Computed properties of CSiO4 (P21)

This crystal was derived from GeSiO4 (P21; itself made from SiO2 by substitution) by replacing Ge by C.

Method
The DFT code relaxed the cell in PBEsol, with the DFT code's soft PAW datasets, plane waves to 420 eV, Gaussian smearing of 0.02 eV.

Computing times, on virtual CPUs of a shared Intel Xeon (Granite Rapids) server
Method | k-points | One run
PBEsol | 5×5×4 | 61 s on 1 CPU
One run is the wall time to compute the 12-atom cell from scratch, at fixed geometry with those k-points, plus any analysis of its bands, orbitals and charges, which differs between methods.

The formation energy's elemental references include diamond-cubic C.

Structure
The crystal is monoclinic (P21). Its primitive cell in extended XYZ format, in Å:
12
Lattice="4.4713 0 -0.0077 0 4.2691 0 -0.0107 0 6.1992" pbc="T T T"
O 2.642 3.185 1.284
O 3.842 0.974 3.963
O 2.392 3.57 3.558
O 0.113 2.941 5.638
O 4.348 0.806 0.553
O 0.619 3.108 2.228
O 1.819 1.051 4.907
O 2.068 1.436 2.634
Si 4.206 3.502 0.912
Si 0.255 1.367 5.279
C 1.955 2.904 2.437
C 2.506 0.77 3.755

Si has 4 O at 1.62 to 1.64 Å; C has 4 O at 1.37 to 1.49 Å.

Properties
Property | PBEsol
Band gap (eV) | 6.27
Formation energy (eV/atom) | −1.858
Volume per atom (Å³) | 9.86
Bulk modulus (GPa) | 59
Harmonic-mean electron mass (m_e) | 0.590
Harmonic-mean hole mass (m_e) | 2.59
Shear modulus (GPa) | 67
Highest TO phonon at Γ (cm⁻¹) | 1221

In PBEsol the gap is direct; the valence edge is mainly O p; the conduction edge is mainly Si s and O s. The machine-learned potential MACE-MPA-0 has no result, as it relaxes the crystal to another structure.

Stability
At 0 K, PBEsol finds no imaginary vibration at the zone centre.